Relaxed structures: Ca2ThS4

In Ca2ThS4, every Ca atom was replaced by Mg, Sr or Cd. Each began in the structure of Ca2ThS4, and the atoms and the lattice relaxed within its symmetry.

Mg2ThS4 (Cmmm), relaxed in PBEsol:
{"group": "Cmmm", "cell": {"a": 7.336, "b": 10.699, "c": 3.956}, "sites": [["Mg", "4e", 0.25, 0.25, 0], ["S", "4g", 0.2426, 0, 0], ["S", "4j", 0, 0.2432, 0.5], ["Th", "2c", 0, 0.5, 0.5]]}

Sr2ThS4 (Cmmm), relaxed in PBEsol:
{"group": "Cmmm", "cell": {"a": 8.453, "b": 11.937, "c": 4.199}, "sites": [["S", "4g", 0.2145, 0.5, 0], ["S", "4j", 0, 0.2683, 0.5], ["Sr", "4e", 0.25, 0.25, 0], ["Th", "2c", 0, 0.5, 0.5]]}

Cd2ThS4 (Cmmm), unstable to distortion according to a learned potential, relaxed in PBEsol:
{"group": "Cmmm", "cell": {"a": 7.464, "b": 10.871, "c": 4.036}, "sites": [["Cd", "4e", 0.25, 0.25, 0], ["S", "4g", 0.249, 0, 0], ["S", "4j", 0, 0.2444, 0.5], ["Th", "2c", 0, 0.5, 0.5]]}

Cd2ThS4 (Cmmm), unstable to distortion according to a learned potential, relaxed in r2SCAN+D3(BJ)-ATM:
{"group": "Cmmm", "cell": {"a": 7.536, "b": 10.979, "c": 4.058}, "sites": [["Cd", "4e", 0.25, 0.25, 0], ["S", "4g", 0.2497, 0, 0], ["S", "4j", 0, 0.2459, 0.5], ["Th", "2c", 0, 0.5, 0.5]]}

Cd2ThS4 (Cmmm), held on the lattice of Ca2ThS4, relaxed in r2SCAN:
{"group": "Cmmm", "cell": {"a": 8.029, "b": 11.589, "c": 4.14}, "sites": [["Cd", "4e", 0.25, 0.25, 0], ["S", "4g", 0.2335, 0.5, 0], ["S", "4j", 0, 0.2555, 0.5], ["Th", "2c", 0, 0.5, 0.5]]}

Cd2ThS4 (Cmmm), held on the lattice of Ca2ThS4, relaxed in PBEsol:
{"group": "Cmmm", "cell": {"a": 7.926, "b": 11.446, "c": 4.099}, "sites": [["Cd", "4e", 0.25, 0.25, 0], ["S", "4g", 0.2348, 0.5, 0], ["S", "4j", 0, 0.2539, 0.5], ["Th", "2c", 0, 0.5, 0.5]]}
